Crystal record: Zr3MnFe8 (R3m)

The starting structure is that of Zr3MnCo8 (R3m), with Co replaced by Fe.

VASP relaxed the atoms and the lattice in PBE, with PBE PAW potentials (Mn_pv, Fe_pv, Zr_sv), a 520 eV cutoff, Gaussian smearing of 0.1 eV and 6×6×6 k-points along the computed cell's own vectors. The spins are collinear and spin–orbit coupling is left out, so no moment has an orbital part. An atom's moment is the part within a sphere round it, so the atoms' moments needn't add up to the cell's. In a test, such moments on V to Ni lay typically 0.2 to 0.4 μB from measured ordered moments. In a test, a search of spin orders like the one below ended with antiparallel spins for three in four known antiferromagnets, and with parallel ones for seven in eight ferromagnets.

Computing times, on virtual CPUs of a shared Intel Xeon server
Method | k-points | Work | Runs | Total CPU time
PBE (VASP) | 6×6×6 | 1 cell of 12 atoms, relaxed | 6 | 8.4 h
A total includes any relaxation, mostly from another method's geometry, and further runs for band edges, spin states, other properties or references, whose cells and meshes can differ.

The PBE formation energy is against the pure elements, each relaxed by the same method, and has no fitted corrections. In a test on known compounds, such values lay typically 0.05 eV per atom from measured enthalpies, and over 0.18 in one case of ten. It doesn't show whether the crystal is stable against other compounds.

Property | Method and value
Net spin moment of the 12-atom cell | PBE gives 16.70 μB
Formation energy | PBE gives −0.222 eV/atom
Volume | PBE gives 13.94 Å³ per atom

In PBE the state given has antiparallel spins that don't cancel, and no gap or one of under 0.1 eV. Its spins started with sizes of 4 μB on Mn and 3 μB on Fe. The crystal was first relaxed from a start with parallel spins, and two other patterns of signs were then tried at that geometry. The first state is the one given. The nearest other had antiparallel spins that cancel, and lay 39 meV per atom of Fe or Mn above it. An order that wasn't tried may lie lower. The relaxation kept the symmetry of the atoms and their starting spins. Any distortions of under 0.02 Å were then averaged out.

The crystal is trigonal, R3m (No. 160, hexagonal axes), with a = 4.906 Å, c = 24.067 Å. These and the sites are of the conventional cell, and the computed one has 12 atoms.

Element | Site | Position | Spin moment in PBE (μB)
Mn | 3a | 0, 0, 0.1261 | 3.43
Fe | 9b | 0.5006, 0.0012, 0.0630 | 1.87
Fe | 9b | 0.3315, 0.1658, 0.2283 | 1.93
Fe | 3a | 0, 0, 0.8122 | 2.04
Fe | 3a | 0, 0, 0.3124 | 1.87
Zr | 3a | 0, 0, 0.6242 | −0.46
Zr | 3a | 0, 0, 0.0053 | −0.37
Zr | 3a | 0, 0, 0.4959 | −0.40